Orthorhombic Ag2InSbSe4 from first principles

This crystal was derived from Ag2InSbSe4 (I-4m2) by rearranging the Ag and Sb atoms into a pattern of space group Cmme.

Method
r2SCAN: meta-GGA DFT (VASP), gave the structure
HSE06: hybrid DFT (VASP), at the r2SCAN geometry
PBEsol: plane-wave DFT (VASP), relaxed for itself

Computing times, on virtual CPUs of a shared AMD EPYC server
Method | k-points | One run
r2SCAN (VASP) | 5×5×4 | not given
r2SCAN (GPAW) | 5×5×4 | 24 min on 8 CPUs
PBEsol (VASP) | 5×5×4 | not given
MS-B86bl (VASP) | 5×5×4 | not given
HSE06 (VASP) | 6×6×4 | not given
One run is the wall time to compute the 16-atom cell from scratch, at fixed geometry with those k-points, plus any analysis of its bands, orbitals and charges, which differs between methods. HSE06 (VASP) takes its exact exchange from every second k-point along each axis.

A machine-learned potential finds that this structure, once disturbed, distorts and gains at least 5 meV per atom. HSE06 tends to make a metal's bands too wide and its moments too large, so a GGA is often nearer to measurement. The density of states is a broadened average over interpolated bands, and can be 20% or more from the value at the Fermi level itself.

Structure
The crystal is orthorhombic (Cmme). Its primitive cell in fractional coordinates:
a, b, c = 6.973, 6.973, 8.082 Å; α, β, γ = 90°, 90°, 70.66°
Se 0.7388 0.7388 0.9992
Se 0.2388 0.2388 0.5008
Se 0.2612 0.2612 0.9992
Se 0.7612 0.7612 0.5008
Se 0.25 0.75 0.75
Se 0.75 0.25 0.25
Se 0.75 0.25 0.75
Se 0.25 0.75 0.25
Ag 0 0 0.992
Ag 0.5 0.5 0.508
Ag 0.5 0 0.75
Ag 0 0.5 0.75
Sb 0 0.5 0.25
Sb 0.5 0 0.25
In 0.5 0.5 0.9894
In 0 0 0.5106

Properties
Property | Method and value
Formation energy (eV/atom) | r2SCAN gives −0.319, PBEsol gives −0.242
Volume per atom (Å³) | r2SCAN gives 23.17, PBEsol gives 22.26
Density of states within 0.4 eV of E_F (states/eV per atom) | r2SCAN gives 0.21, HSE06 gives 0.15, PBEsol gives 0.28

It has no band gap in r2SCAN, and the states at the Fermi level are mainly Se p and Ag d. It has none in HSE06 either.

Stability
At 0 K, the machine-learned potential SevenNet-0 finds it unstable, with imaginary vibration at the zone centre (down to 60i cm⁻¹). In r2SCAN another ordering, of space group Cccm, lies 8 meV/atom lower.